Crystal record: GaSnSe3 (P-31m)

This crystal was built from InSnSe3 (P-31m) by replacing In by Ga.

How was it computed?
The geometry is from r2SCAN+D3(BJ) (our DFT code, 500 eV cutoff) under symmetry constraints. Single-point runs followed with the hybrid HSE06+D3(BJ) (VASP). Values from rVV10 (our DFT code) follow a separate relaxation.

Computing times, on virtual CPUs of a shared AMD EPYC server
Method | k-points | One run
r2SCAN+D3(BJ) (our DFT code) | 5×5×5 | 59 s on 1 CPU
rVV10 (our DFT code) | 5×5×5 | 36 s on 1 CPU
rMS-RPBEl (VASP) | 5×5×5 | not given
r2SCAN+rVV10 (VASP) | 5×5×5 | not given
HSE06+D3(BJ) (VASP) | 6×6×6 | not given
HSE12s (VASP) | 3×3×3 | not given
One run is the wall time to compute the 10-atom cell from scratch, at fixed geometry with those k-points, plus any analysis of its bands, orbitals and charges, which differs between methods. HSE06+D3(BJ) (VASP) takes its exact exchange from every second k-point along each axis.

The density of states is a broadened average over interpolated bands, and can be 20% or more from the value at the Fermi level itself.

Where are the atoms?
The crystal is trigonal (P-31m). Its primitive cell in JSON:
{"lattice_angstrom": [[6.602, 0.0, 0.0], [-3.301, 5.7175, 0.0], [0.0, 0.0, 6.8511]], "species": ["Se", "Se", "Se", "Se", "Se", "Se", "Ga", "Ga", "Sn", "Sn"], "fractional": [[0.3831, 0.0, 0.2438], [0.6169, 0.0, 0.7562], [0.0, 0.3831, 0.2438], [0.0, 0.6169, 0.7562], [0.6169, 0.6169, 0.2438], [0.3831, 0.3831, 0.7562], [0.3333, 0.6667, 0.0], [0.6667, 0.3333, 0.0], [0.0, 0.0, 0.1965], [0.0, 0.0, 0.8035]]}

What does the calculation predict?
Band gap (eV): r2SCAN+D3(BJ) gives 0.26, HSE06+D3(BJ) gives 0.55, rVV10 gives 0.00
Formation energy (eV/atom): r2SCAN+D3(BJ) gives −0.370, rVV10 gives −0.266
Volume per atom (Å³): r2SCAN+D3(BJ) gives 25.86, rVV10 gives 27.06
Density of states at E_F (states/eV per atom): rVV10 gives 0.11

What is known of its stability?
At 0 K, r2SCAN+D3(BJ) finds no imaginary vibration at the zone centre, though rVV10 finds almost no stiffness against one strain.